Computed properties of Cs3NaAu2Sb2 (Pm)

Cs3NaAu2Sb2 was built from K3NaAu2Sb2 (Pm) by replacing K by Cs.

How was it computed?
The geometry is from PBEsol (VASP, 450 eV cutoff) under symmetry constraints. Single-point runs followed with the hybrid HSE06 (VASP) and v2-sregTM (VASP). Values from r2SCAN (GPAW) follow a separate relaxation.

Computing times, on virtual CPUs of a shared Intel Xeon server
Method | k-points | One run
PBEsol (VASP) | 5×4×4 | not given
v2-sregTM (VASP) | 5×4×4 | not given
r2SCAN (GPAW) | 5×4×4 | 14 min on 8 CPUs
DSH (VASP) | 3×2×2 | not given
HSE06 (VASP) | 3×3×3 | not given
One run is the wall time to compute the 8-atom cell from scratch, at fixed geometry with those k-points, plus any analysis of its bands, orbitals and charges, which differs between methods. One run of DSH (VASP) leaves out the run for its permittivity. Semilocal runs correct the energies, forces and stresses of HSE06 (VASP) for a coarse k-mesh, and a single run's time leaves them out.

Spin-orbit coupling is left out of the properties listed below, though the crystal holds Sb. v2-sregTM is a simplified and regularised form of Tao and Mo's meta-GGA. v2-sregTM typically makes a semiconductor's gap 0.9 eV too narrow. The HSE06 k-mesh is coarse, which can put its gap about 0.05 eV off.

What does the calculation predict?
Property | Method and value
Band gap (eV) | PBEsol gives 0.89, HSE06 gives 1.40, v2-sregTM gives 1.02, r2SCAN gives 1.11
Formation energy (eV/atom) | PBEsol gives −0.440, r2SCAN gives −0.576
Volume per atom (Å³) | PBEsol gives 37.12, r2SCAN gives 39.24
Bulk modulus (GPa) | PBEsol gives 14
Harmonic-mean electron mass (m_e) | PBEsol gives 0.505, HSE06 gives 0.431, v2-sregTM gives 0.517, r2SCAN gives 0.467
Shear modulus (GPa) | PBEsol gives 4
Debye temperature from elasticity (K) | PBEsol gives 87
Highest TO phonon at Γ (cm⁻¹) | PBEsol gives 183

In PBEsol the gap is indirect; the valence edge is mainly Sb p and Au d. The machine-learned potential SevenNet-0 has no result, as it relaxes the crystal to another structure.

What is known of its stability?
At 0 K, PBEsol finds no imaginary vibration at the zone centre.

Where are the atoms?
The crystal is monoclinic (Pm). Its primitive cell in extended XYZ format, in Å:
8
Lattice="6.6585 0 -0.1045 0 6.5914 0 -1.9636 0 6.7963" pbc="T T T"
Na 3.189 3.296 4.009
Cs 6.556 0 -0.094
Cs 0.988 0 4.599
Cs -0.332 3.296 2.18
Sb 4.267 0 2.979
Sb 0.435 3.296 6.123
Au 3.11 1.559 1.18
Au 3.11 5.032 1.18